Relaxed structures: Cd2Hg3Zn3S8

In Cd2Hg3Zn3S8, every Cd atom was replaced by Be, Mg, Sn or Pb. Each began in the structure of Cd2Hg3Zn3S8, and the atoms and the lattice relaxed within its symmetry.

Mg2Hg3Zn3S8 (P3m1), held on the lattice of Cd2Hg3Zn3S8, relaxed in PBE (VASP):
{"group": "P3m1", "cell": {"a": 4.068, "c": 26.941}, "sites": [["Hg", "1b", "1/3", "2/3", 0.0065], ["Hg", "1b", "1/3", "2/3", 0.2578], ["Hg", "1c", "2/3", "1/3", 0.8708], ["Mg", "1b", "1/3", "2/3", 0.4999], ["Mg", "1b", "1/3", "2/3", 0.7385], ["S", "1b", "1/3", "2/3", 0.1033], ["S", "1b", "1/3", "2/3", 0.3544], ["S", "1b", "1/3", "2/3", 0.5926], ["S", "1b", "1/3", "2/3", 0.8312], ["S", "1c", "2/3", "1/3", 0.2184], ["S", "1c", "2/3", "1/3", 0.4697], ["S", "1c", "2/3", "1/3", 0.7085], ["S", "1c", "2/3", "1/3", 0.9669], ["Zn", "1c", "2/3", "1/3", 0.1299], ["Zn", "1c", "2/3", "1/3", 0.3813], ["Zn", "1c", "2/3", "1/3", 0.6204]]}
